Relaxed structures: Tl2MoO4

In Tl2MoO4, one Mo atom in 4 was replaced by V or W. All runs used one cell of 28 atoms, in which the atoms and the lattice relaxed.

Tl2MoO4 (C2), relaxed in HISS:
{"group": "C2", "cell": {"a": 10.572, "b": 6.584, "c": 8.13, "beta": 90.73}, "sites": [["Mo", "4c", 0.1577, 0.524, 0.3061], ["O", "4c", 0.0554, 0.7317, 0.3019], ["O", "4c", 0.0798, 0.3288, 0.1985], ["O", "4c", 0.1892, 0.4435, 0.5068], ["O", "4c", 0.2012, 0.0909, 0.7909], ["Tl", "2a", 0, 0.016, 0], ["Tl", "2b", 0, 0.0368, 0.5], ["Tl", "4c", 0.1644, 0.4901, 0.8095]]}

V substituting for Mo in Tl2MoO4 (C2), 1 in 4, spin-polarized, relaxed in r2SCAN:
28
Lattice="0.0351 -6.2477 -0.0204 -5.1523 -3.1241 -7.9636 5.3875 -3.1773 -7.901" pbc="T T T"
Tl 0.262 -6.395 -15.795
O 1.069 -10.611 -14.235
O 0.991 -7.869 -13.564
O -1.217 -9.579 -11.954
Tl -0.058 -6.039 -11.937
O 2.299 -9.779 -11.781
Mo 3.614 -6.172 -10.349
Mo -1.415 -9.302 -10.228
O -3.121 -9.014 -9.864
O -0.472 -7.885 -9.711
Tl -3.455 -6.252 -9.55
O 2.057 -5.828 -9.531
O -0.871 -4.504 -9.353
Tl 2.059 -9.368 -9.232
Tl 0.249 -6.179 -7.731
Tl -1.565 -3.071 -6.557
Tl 3.679 -6.379 -6.487
O 0.865 -4.187 -6.526
O -1.858 -5.846 -6.422
O 3.277 -2.68 -6.303
O 0.84 -7.707 -5.903
V 1.717 -2.937 -5.666
Mo -3.397 -6.137 -5.547
O -1.995 -3.484 -4.127
Tl 0.128 -5.881 -4.005
O 1.844 -3.333 -4.03
O -0.71 -1.596 -2.303
O -0.951 -4.321 -1.61

V substituting for Mo in Tl2MoO4 (C2), 1 in 4, spin-polarized, relaxed in PBEsol:
28
Lattice="0.0278 -6.2313 -0.0106 -5.082 -3.1093 -7.8716 5.3535 -3.1506 -7.8397" pbc="T T T"
O 1.084 -10.577 -14.086
O 0.95 -7.843 -13.406
O -1.22 -9.563 -11.832
Tl -0.14 -6.021 -11.831
O 2.371 -9.714 -11.661
Mo 3.599 -6.123 -10.265
Mo -1.386 -9.281 -10.103
O -3.076 -8.916 -9.722
O -0.364 -7.911 -9.595
O 2.045 -5.755 -9.45
Tl -3.422 -6.22 -9.42
O -0.903 -4.539 -9.261
Tl 2.09 -9.316 -9.124
Tl -5.028 -3.219 -7.796
Tl 0.271 -6.162 -7.668
Tl 3.673 -6.352 -6.454
O 0.856 -4.153 -6.465
Tl -1.515 -3.044 -6.504
O -1.85 -5.782 -6.398
O 3.268 -2.644 -6.287
O 0.825 -7.671 -5.796
V 1.723 -2.911 -5.61
Mo -3.355 -6.11 -5.48
O -1.962 -3.48 -4.099
Tl 0.111 -5.837 -3.96
O 1.912 -3.33 -3.984
O -0.664 -1.59 -2.289
O -0.95 -4.303 -1.57

V substituting for Mo in Tl2MoO4 (C2), 1 in 4, spin-polarized, relaxed in r2SCAN+rVV10:
28
Lattice="0.0237 -6.1901 -0.0228 -5.0445 -3.1076 -7.8407 5.3233 -3.1418 -7.8178" pbc="T T T"
Tl 0.282 -6.398 -15.587
O 1.1 -10.528 -14.131
O 0.928 -7.853 -13.316
O -1.311 -9.506 -11.822
Tl -0.016 -5.943 -11.761
O 2.322 -9.807 -11.644
Mo 3.589 -6.129 -10.248
Mo -1.399 -9.183 -10.098
O -0.438 -7.747 -9.662
O -3.079 -8.903 -9.637
Tl -3.359 -6.166 -9.352
O 2.066 -5.735 -9.387
O -0.768 -4.412 -9.224
Tl 2.02 -9.268 -9.106
Tl 0.265 -6.148 -7.637
Tl 3.622 -6.263 -6.473
Tl -1.527 -3.024 -6.475
O -1.819 -5.736 -6.36
O 0.894 -4.172 -6.442
O 3.258 -2.608 -6.256
O 0.788 -7.661 -5.78
V 1.73 -2.917 -5.574
Mo -3.331 -6.111 -5.465
O -2.009 -3.554 -4.079
Tl 0.163 -5.805 -3.96
O 1.918 -3.342 -3.952
O -0.625 -1.622 -2.36
O -0.913 -4.289 -1.556

V substituting for Mo in Tl2MoO4 (C2), 1 in 4, spin-polarized, relaxed in HISS:
28
Lattice="0.0086 -6.3184 -0.1258 -5.3998 -3.3164 -8.168 5.3149 -3.324 -7.9084" pbc="T T T"
Tl -0.131 -6.704 -15.96
O 0.814 -10.847 -14.519
O 0.826 -8.135 -13.784
O -1.572 -10.127 -12.208
O 1.914 -10.1 -12.022
Tl 0.083 -6.308 -11.939
Mo -1.639 -9.7 -10.523
Mo 3.498 -6.361 -10.399
O -0.639 -8.31 -10.205
O -3.292 -9.311 -10.097
Tl -3.697 -6.622 -9.926
O 1.965 -6.146 -9.559
Tl 1.84 -9.589 -9.483
O -1.027 -4.734 -9.458
Tl 0.08 -6.217 -7.726
O 0.688 -4.29 -6.683
Tl -1.781 -3.157 -6.633
Tl 3.616 -6.626 -6.497
O -2.006 -6.037 -6.526
O 3.05 -2.776 -6.382
O 0.616 -7.893 -6.165
Mo -3.587 -6.29 -5.768
V 1.504 -3.036 -5.803
O -2.109 -3.444 -4.158
O 1.533 -3.444 -4.198
Tl 0.102 -6.028 -4.045
O -0.867 -1.59 -2.308
O -0.905 -4.344 -1.767

W substituting for Mo in Tl2MoO4 (C2), 1 in 4, relaxed in r2SCAN:
28
Lattice="-0.0011 -6.5014 0.0026 -5.0628 -3.2484 -8.0304 5.4066 -3.2466 -8.0655" pbc="T T T"
O 1.191 -10.919 -14.504
O 0.837 -8.247 -13.657
O -1.825 -10.138 -12.17
Tl 0.266 -6.198 -12.058
O 2.34 -10.132 -11.977
Mo -1.466 -9.601 -10.524
O -0.307 -8.264 -10.49
Mo 3.775 -6.349 -10.529
O -2.96 -9.12 -9.695
O 2.27 -5.872 -9.717
O -0.683 -4.429 -9.643
Tl 1.911 -9.742 -9.521
Tl -3.311 -6.49 -9.495
Tl 0.171 -6.472 -8.042
Tl 3.675 -6.482 -6.6
Tl -1.601 -3.241 -6.578
O 1.027 -4.434 -6.465
O -1.925 -5.876 -6.385
O 3.302 -2.601 -6.418
O 0.628 -8.253 -5.611
Mo -3.424 -6.348 -5.558
W 1.802 -3.091 -5.579
O -1.973 -3.638 -4.114
Tl 0.073 -6.207 -4.012
O 2.167 -3.625 -3.921
O -0.478 -1.761 -2.42
O -0.855 -4.431 -1.575
Tl -0.002 -6.472 0.001

W substituting for Mo in Tl2MoO4 (C2), 1 in 4, relaxed in PBEsol:
28
Lattice="-0.0018 -6.4669 0.0037 -4.9898 -3.2304 -7.9382 5.3901 -3.2274 -8.0122" pbc="T T T"
O 1.223 -10.872 -14.372
O 0.859 -8.196 -13.542
O -1.787 -10.072 -12.068
O 2.396 -10.061 -11.862
Tl 0.307 -6.162 -11.945
Mo -1.416 -9.547 -10.42
O -0.245 -8.217 -10.382
Mo 3.782 -6.311 -10.444
O -2.904 -9.065 -9.577
O 2.279 -5.836 -9.619
O -0.634 -4.42 -9.554
Tl 1.918 -9.694 -9.421
Tl -3.259 -6.46 -9.374
Tl 0.199 -6.456 -7.971
Tl -4.989 -9.687 -7.934
Tl 3.679 -6.447 -6.573
Tl -1.551 -3.227 -6.534
O 3.296 -9.045 -6.397
O 1.029 -4.423 -6.407
O -1.884 -5.837 -6.345
O 0.619 -8.201 -5.569
Mo -3.373 -6.31 -5.496
W 1.808 -3.068 -5.538
O -1.959 -3.607 -4.084
Tl 0.079 -6.169 -3.971
O 2.195 -3.59 -3.878
O -0.445 -1.746 -2.381
O -0.833 -4.422 -1.557

W substituting for Mo in Tl2MoO4 (C2), 1 in 4, relaxed in r2SCAN+rVV10:
28
Lattice="0.0025 -6.3933 0.0053 -4.9612 -3.1883 -7.884 5.356 -3.1922 -7.9526" pbc="T T T"
O 1.265 -10.769 -14.28
O 0.838 -8.122 -13.418
O -1.833 -9.99 -11.994
Tl 0.31 -6.052 -11.87
O 2.413 -9.981 -11.754
Mo -1.428 -9.439 -10.361
O -0.226 -8.14 -10.353
Mo 3.735 -6.242 -10.385
O -2.894 -8.924 -9.501
O 2.26 -5.73 -9.538
O -0.675 -4.38 -9.473
Tl 1.93 -9.519 -9.315
Tl -3.218 -6.322 -9.273
Tl 0.196 -6.416 -7.919
Tl 3.632 -6.324 -6.558
Tl -1.567 -3.132 -6.522
O 1.077 -4.397 -6.37
O 3.3 -8.921 -6.332
O -1.851 -5.745 -6.285
O 0.606 -8.136 -5.497
W 1.819 -3.044 -5.477
Mo -3.33 -6.242 -5.439
O -2.012 -3.597 -4.068
Tl 0.093 -6.064 -3.951
O 2.217 -3.589 -3.829
O -0.423 -1.748 -2.414
O -0.87 -4.386 -1.537
Tl -0.003 -0.028 -0.006

W substituting for Mo in Tl2MoO4 (C2), 1 in 4, relaxed in HSE06:
28
Lattice="-0.0044 -6.6366 0.0042 -5.2721 -3.3165 -8.2588 5.4815 -3.3094 -8.2033" pbc="T T T"
O 1.041 -11.067 -14.816
O 0.819 -8.382 -13.982
O -1.866 -10.314 -12.397
O 2.195 -10.308 -12.305
Tl 0.157 -6.398 -12.314
Mo -1.567 -9.794 -10.748
O -0.488 -8.408 -10.697
Mo 3.822 -6.474 -10.714
O -3.086 -9.37 -9.96
O 2.281 -6.067 -9.962
O -0.743 -4.458 -9.885
Tl 1.859 -10.038 -9.826
Tl -3.502 -6.708 -9.838
Tl 5.476 -9.834 -8.197
Tl 0.105 -6.528 -8.208
Tl 3.735 -6.693 -6.615
O 0.936 -4.45 -6.597
Tl -1.689 -3.392 -6.647
O -2.086 -6.053 -6.545
O 3.287 -2.708 -6.525
O 0.667 -8.376 -5.766
Mo -3.601 -6.47 -5.744
W 1.76 -3.138 -5.721
O -1.916 -3.688 -4.165
Tl 0.026 -6.401 -4.092
O 2.071 -3.659 -4.057
O -0.601 -1.765 -2.436
O -0.846 -4.458 -1.626

W substituting for Mo in Tl2MoO4 (C2), 1 in 4, relaxed in HISS:
28
Lattice="-0.0024 -6.5814 0.004 -5.1955 -3.2877 -8.1507 5.4209 -3.2837 -8.1069" pbc="T T T"
O 1.032 -10.97 -14.637
O 0.818 -8.313 -13.791
O -1.821 -10.245 -12.267
Tl 0.174 -6.319 -12.163
O 2.174 -10.239 -12.129
Mo -1.53 -9.713 -10.631
O -0.461 -8.337 -10.584
Mo 3.79 -6.421 -10.595
O -3.041 -9.285 -9.853
O 2.261 -6.004 -9.848
O -0.71 -4.413 -9.756
Tl 1.865 -9.956 -9.668
Tl -3.422 -6.659 -9.678
Tl -5.198 -9.775 -8.145
Tl 0.113 -6.486 -8.107
Tl 3.678 -6.643 -6.578
Tl -1.681 -3.37 -6.593
O 0.918 -4.408 -6.521
O -2.044 -5.998 -6.443
O 3.257 -2.675 -6.44
O 0.653 -8.307 -5.676
Mo -3.552 -6.418 -5.653
W 1.741 -3.112 -5.638
O -1.888 -3.669 -4.129
Tl 0.035 -6.327 -4.042
O 2.051 -3.643 -3.987
O -0.574 -1.752 -2.424
O -0.822 -4.414 -1.597
